Relaxed structures: Au7AgIn2Sb2

In Au7AgIn2Sb2, one Sb atom in 4 was replaced by P, Pb or Bi. All runs used one cell of 24 atoms, in which the atoms and the lattice relaxed.

Au7AgIn2Sb2 (I4/mmm), relaxed in PBEsol (our DFT code):
{"group": "I4/mmm", "cell": {"a": 3.971, "c": 33.043}, "sites": [["Ag", "2a", 0, 0, 0], ["Au", "2b", 0, 0, 0.5], ["Au", "4e", 0, 0, 0.2941], ["Au", "8g", 0, 0.5, 0.0652], ["In", "4e", 0, 0, 0.3748], ["Sb", "4e", 0, 0, 0.2111]]}

Au7AgIn2Sb2 (I4/mmm), relaxed in SOGGA11 (VASP):
{"group": "I4/mmm", "cell": {"a": 3.983, "c": 33.498}, "sites": [["Ag", "2a", 0, 0, 0], ["Au", "2b", 0, 0, 0.5], ["Au", "4e", 0, 0, 0.2923], ["Au", "8g", 0, 0.5, 0.066], ["In", "4e", 0, 0, 0.3728], ["Sb", "4e", 0, 0, 0.2096]]}

Au7AgIn2Sb2 (I4/mmm), relaxed in r2SCAN (our DFT code):
{"group": "I4/mmm", "cell": {"a": 4.015, "c": 33.174}, "sites": [["Ag", "2a", 0, 0, 0], ["Au", "2b", 0, 0, 0.5], ["Au", "4e", 0, 0, 0.2939], ["Au", "8g", 0, 0.5, 0.066], ["In", "4e", 0, 0, 0.3747], ["Sb", "4e", 0, 0, 0.2109]]}

P substituting for Sb in Au7AgIn2Sb2 (I4/mmm), 1 in 4, relaxed in PBEsol (our DFT code):
24
Lattice="0 -5.5662 0 -5.5614 0 0.2425 -0.7172 -2.7831 -16.4581" pbc="T T T"
Au -2.013 -6.957 -14.226
Au -2.013 -4.175 -14.226
Au -4.795 -6.957 -14.105
Au -4.795 -4.175 -14.105
In -0.536 -5.566 -12.278
In -3.317 -2.783 -12.16
Au -3.198 -2.783 -9.504
Au -5.979 -5.566 -9.377
P -3.187 -5.566 -9.26
Sb -5.975 -2.783 -9.298
Au -3.08 -5.566 -6.793
Sb -3.08 -2.783 -6.793
Sb -5.86 -5.566 -6.661
Au -5.856 -2.783 -6.559
In -0.182 -2.783 -4.154
In -2.966 -5.566 -4.1
Au -1.492 -4.179 -2.129
Au -1.492 -1.387 -2.129
Au -4.263 -4.179 -2.008
Au -4.263 -1.387 -2.008
Ag -0.001 -5.566 -0.006
Au -0.002 -2.783 -0.017
Au -2.782 -5.566 0.113
Ag -2.782 -2.783 0.114

P substituting for Sb in Au7AgIn2Sb2 (I4/mmm), 1 in 4, relaxed in SOGGA11 (VASP):
24
Lattice="0 -5.5865 0 -5.5816 0 0.2443 -0.7199 -2.7932 -16.5832" pbc="T T T"
Au -2.017 -6.982 -14.295
Au -2.017 -4.191 -14.295
Au -4.809 -6.982 -14.173
Au -4.809 -4.191 -14.173
In -3.322 -2.793 -12.166
In -6.113 -5.586 -12.037
Sb -0.424 -2.793 -9.775
Au -3.207 -2.793 -9.482
P -3.202 -5.586 -9.383
Au -5.995 -5.586 -9.348
Au -0.305 -2.793 -6.994
Au -3.097 -5.586 -6.907
Sb -0.297 -5.586 -6.823
Sb -3.089 -2.793 -6.723
In -0.189 -2.793 -4.296
In -2.981 -5.586 -4.206
Au -1.497 -4.192 -2.188
Au -1.497 -1.394 -2.188
Au -4.283 -4.192 -2.066
Au -4.283 -1.394 -2.066
Ag 0 -5.586 -0.005
Au -0.001 -2.793 -0.021
Au -2.791 -5.586 0.107
Ag -2.791 -2.793 0.115

P substituting for Sb in Au7AgIn2Sb2 (I4/mmm), 1 in 4, relaxed in r2SCAN (our DFT code):
24
Lattice="0 -5.6169 0 -5.6125 0 0.2447 -0.7229 -2.8085 -16.5866" pbc="T T T"
Au -2.03 -7.02 -14.306
Au -2.03 -4.213 -14.306
Au -4.838 -7.021 -14.184
Au -4.838 -4.213 -14.184
In -0.54 -5.617 -12.362
In -3.346 -2.808 -12.244
Au -3.226 -2.808 -9.576
Au -6.032 -5.617 -9.448
Sb -6.028 -2.808 -9.363
P -3.215 -5.617 -9.33
Sb -3.107 -2.808 -6.854
Au -3.107 -5.617 -6.845
Sb -5.913 -5.617 -6.721
Au -5.908 -2.808 -6.61
In -0.184 -2.808 -4.196
In -2.993 -5.617 -4.143
Au -1.508 -4.218 -2.176
Au -1.508 -1.399 -2.176
Au -4.303 -4.218 -2.054
Au -4.303 -1.399 -2.054
Ag -0.002 -5.617 -0.006
Au -0.003 -2.808 -0.019
Au -2.809 -5.617 0.113
Ag -2.808 -2.808 0.115

Pb substituting for Sb in Au7AgIn2Sb2 (I4/mmm), 1 in 4, relaxed in PBEsol (our DFT code):
24
Lattice="0 -5.623 0 -5.6188 0 0.2451 -0.7269 -2.8115 -16.69" pbc="T T T"
Au -0.727 -5.623 -16.676
Ag -3.537 -5.623 -16.565
Au -3.537 -2.811 -16.56
Au -2.039 -7.029 -14.474
Au -2.039 -4.217 -14.474
Au -4.848 -7.029 -14.352
Au -4.848 -4.216 -14.352
In -0.548 -5.623 -12.559
In -3.357 -2.811 -12.436
Au -3.239 -2.811 -9.783
Au -6.049 -5.623 -9.663
Pb -3.227 -5.623 -9.518
Sb -6.032 -2.811 -9.275
Sb -3.118 -2.811 -7.018
Sb -5.928 -5.623 -6.901
Au -3.103 -5.623 -6.666
Au -5.912 -2.811 -6.54
In -0.181 -2.811 -4.133
In -2.99 -5.623 -4.007
Au -1.498 -4.216 -2.081
Au -1.498 -1.407 -2.081
Au -4.309 -4.216 -1.958
Au -4.309 -1.407 -1.958
Ag -0.001 0 0.001

Pb substituting for Sb in Au7AgIn2Sb2 (I4/mmm), 1 in 4, relaxed in r2SCAN (our DFT code):
24
Lattice="0 -5.7034 0 -5.6964 0 0.2488 -0.7236 -2.8517 -16.6379" pbc="T T T"
Au -0.726 -5.703 -16.618
Ag -0.727 -2.852 -16.635
Ag -3.575 -5.703 -16.511
Au -3.574 -2.852 -16.503
Au -2.055 -7.13 -14.398
Au -2.055 -4.277 -14.398
Au -4.903 -7.13 -14.274
Au -4.903 -4.277 -14.274
In -0.545 -5.703 -12.507
In -3.393 -2.852 -12.383
Au -3.269 -2.852 -9.711
Au -6.12 -5.703 -9.59
Pb -3.265 -5.703 -9.547
Sb -6.106 -2.852 -9.298
Sb -3.15 -2.852 -6.952
Sb -6 -5.703 -6.835
Au -3.14 -5.703 -6.681
Au -5.987 -2.852 -6.555
In -0.182 -2.852 -4.133
In -3.031 -5.703 -3.999
Au -1.52 -4.276 -2.097
Au -1.52 -1.428 -2.097
Au -4.371 -4.276 -1.973
Au -4.371 -1.427 -1.973

Bi substituting for Sb in Au7AgIn2Sb2 (I4/mmm), 1 in 4, relaxed in PBEsol (our DFT code):
24
Lattice="0 -5.6428 0 -5.6377 0 0.2457 -0.7191 -2.8214 -16.5002" pbc="T T T"
Au -0.719 -5.643 -16.493
Ag -3.538 -5.643 -16.375
Au -3.538 -2.821 -16.373
Au -2.036 -7.054 -14.297
Au -2.036 -4.232 -14.297
Au -4.854 -7.054 -14.174
Au -4.854 -4.232 -14.174
In -0.54 -5.643 -12.392
In -3.359 -2.821 -12.268
Au -3.242 -2.821 -9.603
Au -6.061 -5.643 -9.482
Bi -3.236 -5.643 -9.463
Sb -6.051 -2.821 -9.269
Sb -3.122 -2.821 -6.857
Sb -5.941 -5.643 -6.737
Au -3.112 -5.643 -6.632
Au -5.932 -2.821 -6.533
In -0.18 -2.821 -4.114
In -2.998 -5.643 -3.975
Au -1.502 -4.231 -2.073
Au -1.502 -1.412 -2.073
Au -4.323 -4.231 -1.95
Au -4.323 -1.412 -1.95
Ag 0 0 0.001

Bi substituting for Sb in Au7AgIn2Sb2 (I4/mmm), 1 in 4, relaxed in SOGGA11 (VASP):
24
Lattice="0 -5.6565 0 -5.6517 0 0.2457 -0.7305 -2.8283 -16.7163" pbc="T T T"
Ag -3.554 -5.657 -16.591
Au -3.554 -2.828 -16.587
Au -6.38 -5.657 -16.462
Au -2.046 -7.071 -14.455
Au -2.046 -4.242 -14.455
Au -4.871 -7.071 -14.332
Au -4.871 -4.242 -14.332
In -3.37 -2.828 -12.359
In -6.196 -5.657 -12.237
Au -0.432 -5.657 -9.785
Bi -3.258 -5.657 -9.663
Au -3.258 -2.828 -9.659
Sb -0.428 -2.828 -9.684
Sb -0.311 -5.657 -7.018
Sb -3.137 -2.828 -6.891
Au -0.307 -2.828 -6.923
Au -3.133 -5.657 -6.802
In -3.008 -5.657 -4.109
In -5.834 -2.828 -3.989
Au -1.506 -4.242 -2.13
Au -1.506 -1.414 -2.13
Au -4.332 -4.242 -2.007
Au -4.332 -1.415 -2.007
Ag -5.649 0 0.246

Bi substituting for Sb in Au7AgIn2Sb2 (I4/mmm), 1 in 4, relaxed in r2SCAN (our DFT code):
24
Lattice="0 -5.7121 0 -5.7045 0 0.2487 -0.7207 -2.856 -16.5368" pbc="T T T"
Au -0.72 -5.712 -16.528
Ag -3.572 -5.712 -16.41
Au -3.572 -2.856 -16.408
Au -2.052 -7.141 -14.306
Au -2.052 -4.284 -14.306
Au -4.904 -7.14 -14.181
Au -4.904 -4.284 -14.181
In -0.541 -5.712 -12.419
In -3.393 -2.856 -12.294
Au -0.425 -5.712 -9.739
Au -3.277 -2.856 -9.613
Bi -3.272 -5.712 -9.499
Sb -0.417 -2.856 -9.546
Sb -0.305 -5.712 -6.987
Sb -3.157 -2.856 -6.859
Au -0.297 -2.856 -6.802
Au -3.149 -5.712 -6.657
In -0.18 -2.856 -4.124
In -3.031 -5.712 -3.984
Au -1.518 -4.282 -2.099
Au -1.518 -1.43 -2.099
Au -4.374 -4.282 -1.975
Au -4.374 -1.43 -1.975
Ag 0.001 0 0.001
